HfZr2VSe8 (P3m1)

HfZr2VSe8 was built from HfZr2TiS8 (P3m1; itself made from HfS2 by substitution) by replacing Ti by V, then replacing S by Se.

rev-vdW-DF2: plane-wave DFT (VASP), gave the structure

Computing times, on virtual CPUs of a shared server
Method | k-points | One run
rev-vdW-DF2 (VASP) | 10×10×2 | 7 min on 16 CPUs
One run is the wall time to compute the 12-atom cell from scratch, at fixed geometry with those k-points, plus any analysis of its bands, orbitals and charges, which differs between methods.

A machine-learned potential finds that this structure, once disturbed, distorts and gains at least 9 meV per atom. The density of states is a broadened average over interpolated bands, and can be 20% or more from the value at the Fermi level itself. The spins were started parallel, and another order may lie lower.

The crystal is trigonal (P3m1). Its primitive cell in POSCAR format:
HfZr2VSe8
1.0
3.6829 0 0
-1.8414 3.1894 0
0 0 24.1866
Se V Zr Hf
8 1 2 1
Direct
0.6667 0.3333 0.1914
0.3333 0.6667 0.0721
0.6667 0.3333 0.4267
0.3333 0.6667 0.309
0.6667 0.3333 0.6823
0.3333 0.6667 0.5618
0.6667 0.3333 0.9393
0.3333 0.6667 0.8174
0 0 0.2502
0 0 0.4943
0 0 0.7499
0 0 0.0057

Property | rev-vdW-DF2
Formation energy (eV/atom) | −1.161
Spin moment per atom (μB) | 0.09
Volume per atom (Å³) | 23.68
Density of states within 0.4 eV of E_F (states/eV per atom) | 0.34

It has no band gap in rev-vdW-DF2, and the states at the Fermi level are mainly V d and Se p.